InAu2Bi (P-6m2)

The starting structure is that of SnCu (P6_3/mmc), with Cu replaced by Au and Sn replaced by equal parts of In and Bi in one ordered arrangement.

Method
r2SCAN: meta-GGA DFT (VASP), gave the structure
PBEsol: plane-wave DFT (VASP), relaxed for itself
PET-OMAD-S: machine-learned potential, relaxed for itself

Computing times, on virtual CPUs of a shared server
Method | k-points | One run
r2SCAN (VASP) | 9×9×7 | not given
r2SCAN (GPAW) | 9×9×7 | 57 s on 8 CPUs
PBEsol (VASP) | 9×9×7 | not given
SCAN (VASP) | 9×9×7 | not given
PET-OMAD-S | n/a | under 1 s on 1 CPU
One run is the wall time to compute the 4-atom cell from scratch, at fixed geometry with those k-points, plus any analysis of its bands, orbitals and charges, which differs between methods.

The density of states is a broadened average over interpolated bands, and can be 20% or more from the value at the Fermi level itself.

Properties
Formation energy (eV/atom): r2SCAN gives −0.143, PBEsol gives −0.136, PET-OMAD-S gives −0.120
Bulk modulus (GPa): PBEsol gives 88, PET-OMAD-S gives 83
Density of states within 0.4 eV of E_F (states/eV per atom): r2SCAN gives 0.35, PBEsol gives 0.36
Shear modulus (GPa): PBEsol gives 18, PET-OMAD-S gives 17

Stability
At 0 K, PBEsol finds no imaginary vibration at the zone centre.

Structure
The crystal is hexagonal (P-6m2). Its primitive cell in POSCAR format:
InAu2Bi
1.0
4.4404 0 0
-2.2202 3.8455 0
0 0 5.65
In Au Bi
1 2 1
Direct
0 0 0
0.6667 0.3333 0.7565
0.6667 0.3333 0.2435
0.3333 0.6667 0.5